Relaxed structures: Sb

In pure Sb, every Sb atom was replaced by As, In, Sn or Bi. Each began in the structure of Sb, and the atoms and the lattice relaxed within its symmetry.

Sb (Pm-3m), unstable to distortion according to a learned potential, relaxed in RPBE+D3 (GPAW):
{"group": "Pm-3m", "cell": {"a": 3.084}, "sites": [["Sb", "1a", 0, 0, 0]]}

Sb (Pm-3m), unstable to distortion according to a learned potential, relaxed in r2SCAN (GPAW):
{"group": "Pm-3m", "cell": {"a": 3.081}, "sites": [["Sb", "1a", 0, 0, 0]]}

As (Pm-3m), unstable to distortion according to a learned potential, relaxed in RPBE+D3 (GPAW):
{"group": "Pm-3m", "cell": {"a": 2.717}, "sites": [["As", "1a", 0, 0, 0]]}

In (Pm-3m), unstable to distortion according to a learned potential, relaxed in PBEsol (Quantum ESPRESSO):
{"group": "Pm-3m", "cell": {"a": 3.013}, "sites": [["In", "1a", 0, 0, 0]]}

In (Pm-3m), unstable to distortion according to a learned potential, relaxed in RPBE+D3 (GPAW):
{"group": "Pm-3m", "cell": {"a": 3.077}, "sites": [["In", "1a", 0, 0, 0]]}

In (Pm-3m), unstable to distortion according to a learned potential, relaxed in r2SCAN (GPAW):
{"group": "Pm-3m", "cell": {"a": 3.027}, "sites": [["In", "1a", 0, 0, 0]]}

In (Pm-3m), unstable to distortion according to a learned potential, relaxed in LDA (CP2K):
{"group": "Pm-3m", "cell": {"a": 2.98}, "sites": [["In", "1a", 0, 0, 0]]}

Sn (Pm-3m), unstable to distortion according to a learned potential, relaxed in RPBE+D3 (GPAW):
{"group": "Pm-3m", "cell": {"a": 3.079}, "sites": [["Sn", "1a", 0, 0, 0]]}

Bi (Pm-3m), unstable to distortion according to a learned potential, relaxed in RPBE+D3 (GPAW):
{"group": "Pm-3m", "cell": {"a": 3.254}, "sites": [["Bi", "1a", 0, 0, 0]]}
